Crystal record: NaLaIn2Cl6 (R3)

This crystal was built from NaScIn2Cl6 (R3) by replacing Sc by La.

Our DFT code relaxed the cell in r2SCAN, with our DFT code's soft PAW datasets, plane waves to 500 eV, Gaussian smearing of 0.02 eV. That geometry also served for G0W0@HSE06 (VASP). A copy was also relaxed with PBEsol (our DFT code).

Computing times, on virtual CPUs of a shared AMD EPYC server
Method | k-points | One run
r2SCAN (our DFT code) | 4×4×4 | 45 s on 1 CPU
PBEsol (our DFT code) | 4×4×4 | 28 s on 1 CPU
r2SCAN+SOC (our DFT code) | 4×4×4 | 48 s on 2 CPUs
DD-PBE0 (VASP) | 2×2×2 | not given
HSE06 (our DFT code) | 2×2×2 | 39 s on 1 CPU
G0W0@HSE06 (VASP) | 2×2×2 | not given
evGW@r2SCAN (VASP) | 2×2×2 | not given
One run is the wall time to compute the 10-atom cell from scratch, at fixed geometry with those k-points, plus any analysis of its bands, orbitals and charges, which differs between methods. One run of DD-PBE0 (VASP) leaves out the run for its permittivity. Semilocal runs correct the energies, forces and stresses of HSE06 (our DFT code) for a coarse k-mesh, and a single run's time leaves them out.

The G0W0@HSE06 gap is rough, as its basis and k-mesh aren't fully converged.

The crystal is trigonal (R3). Its primitive cell in POSCAR format:
NaLaIn2Cl6
1.0
3.8407 2.2174 6.2156
-3.8407 2.2174 6.2156
0 -4.4348 6.2156
Na Cl La In
1 6 1 2
Direct
0.0034 0.0034 0.0034
0.2183 0.6701 0.8281
0.8281 0.2183 0.6701
0.6701 0.8281 0.2183
0.1644 0.71 0.3353
0.3353 0.1644 0.71
0.71 0.3353 0.1644
0.5004 0.5004 0.5004
0.2818 0.2818 0.2818
0.7847 0.7847 0.7847

At 0 K, r2SCAN finds no imaginary vibration at the zone centre.

Property | r2SCAN | G0W0@HSE06 | PBEsol
Band gap (eV) | 3.87 | 6.02 | 3.35
Formation energy (eV/atom) | −1.881 | n/a | −1.645
Volume per atom (Å³) | 31.76 | n/a | 30.84
Mean static permittivity | n/a | n/a | 14.2
Bulk modulus (GPa) | n/a | n/a | 16

In r2SCAN the gap is nearly direct; the valence edge is mainly In s and Cl p; the conduction edge is mainly La f. evGW@r2SCAN tends to overestimate gaps. The self-consistent evGW@r2SCAN in the program VASP gives a band gap of 7.48 eV.